SrCuFeO3 (Amm2)

The starting structure is that of SrCu2O3 (Cmmm), with 1/2 of the Cu replaced by Fe in one ordered arrangement.

Method
Structure relaxed by PBEsol in the program Quantum ESPRESSO. Relaxed separately: the machine-learned potential MACE-MPA-0.

Computing times, on virtual CPUs of a shared server
Method | k-points | One run
PBEsol (Quantum ESPRESSO) | 12×11×11 | 2.4 min on 16 CPUs
MACE-MPA-0 | n/a | under 1 s on 1 CPU
One run is the wall time to compute the 6-atom cell from scratch, at fixed geometry with those k-points, plus any analysis of its bands, orbitals and charges, which differs between methods.

The density of states is a broadened average over interpolated bands, and can be 20% or more from the value at the Fermi level itself. PBEsol often misses the gap of magnetic compounds like this one. Bulk SrCuFeO3 was computed with parallel spins. At its relaxed geometry under PBEsol, one antiparallel start ends about 130 meV per magnetic atom higher, and no other order was tried.

Structure
data_SrCuFeO3
_symmetry_space_group_name_H-M 'Amm2'
_symmetry_Int_Tables_number 38
_cell_length_a 3.437
_cell_length_b 3.947
_cell_length_c 11.488
_cell_angle_alpha 90
_cell_angle_beta 90
_cell_angle_gamma 90
loop_
_atom_site_label
_atom_site_fract_x
_atom_site_fract_y
_atom_site_fract_z
O1 0 0 0.8295
O2 0 0 0.1651
O3 0 0 0.5061
Fe1 0 0 0.6671
Cu1 0 0 0.3355
Sr1 0.5 0 0.9968

Properties
Property | PBEsol | MACE-MPA-0
Formation energy (eV/atom) | −1.533 | n/a
Spin moment per atom (μB) | 0.64 | n/a
Volume per atom (Å³) | 12.99 | 14.14
Bulk modulus (GPa) | n/a | 83
Density of states at E_F (states/eV per atom) | 0.33 | n/a

It has no band gap in PBEsol, and the states at the Fermi level are mainly Fe d and Cu d.

Stability
At 0 K, MACE-MPA-0 finds a vibration that is very soft or unstable.